Triclinic In2SnTe4S from first principles

In2SnTe4S was modelled from In2SnSe5 (P1) by replacing Se by S, then replacing 80% of the S by Te in an ordered pattern.

The geometry is from PBEsol (our DFT code, 420 eV cutoff). Single-point runs followed with the hybrid HSE06 (our DFT code). Values from the machine-learned potential PET-OMAD-S follow a separate relaxation.

Computing times, on virtual CPUs of a shared AMD EPYC server
Method | k-points | One run
PBEsol (our DFT code) | 5×5×4 | 1.8 min on 1 CPU
r2SCAN (our DFT code) | 5×5×4 | 96 s on 1 CPU
B1WC (VASP) | 3×3×3 | not given
HSE06 (our DFT code) | 3×3×3 | 89 s on 2 CPUs
PET-OMAD-S | n/a | under 1 s on 1 CPU
One run is the wall time to compute the 8-atom cell from scratch, at fixed geometry with those k-points, plus any analysis of its bands, orbitals and charges, which differs between methods. Semilocal runs correct the energies, forces and stresses of B1WC (VASP) and HSE06 (our DFT code) for a coarse k-mesh, and a single run's time leaves them out.

Spin-orbit coupling is left out of the properties listed below, though the crystal holds Te. The formation energy's elemental references include the S8 molecule. The HSE06 k-mesh is coarse, which can put its gap about 0.05 eV off.

Property | Method and value
Band gap (eV) | PBEsol gives 0.35, HSE06 gives 0.97
Formation energy (eV/atom) | PBEsol gives −0.180, PET-OMAD-S gives −0.186
Volume per atom (Å³) | PBEsol gives 35.72, PET-OMAD-S gives 35.84
Bulk modulus (GPa) | PBEsol gives 16, PET-OMAD-S gives 15
Harmonic-mean electron mass (m_e) | PBEsol gives 0.124, HSE06 gives 0.187
Harmonic-mean hole mass (m_e) | PBEsol gives 0.24, HSE06 gives 0.33

In PBEsol the gap is direct; the valence edge is mainly Te p. r2SCAN in our DFT code disagrees on the volume per atom, giving 39.61 Å³.

At 0 K, PBEsol finds no imaginary vibration at the zone centre.

The crystal is triclinic (P1). Its primitive cell in fractional coordinates:
a, b, c = 7.024, 7.095, 6.559 Å; α, β, γ = 68.42°, 77.29°, 71.15°
Te 0.0406 0.5736 0.0032
Te 0.2661 0.1962 0.6123
Te 0.6846 0.2109 0.1413
Te 0.5631 0.7131 0.4584
S 0.1573 0.8553 0.3677
In 0.0446 0.9744 0.9869
In 0.4399 0.3972 0.8129
Sn 0.9616 0.5931 0.5834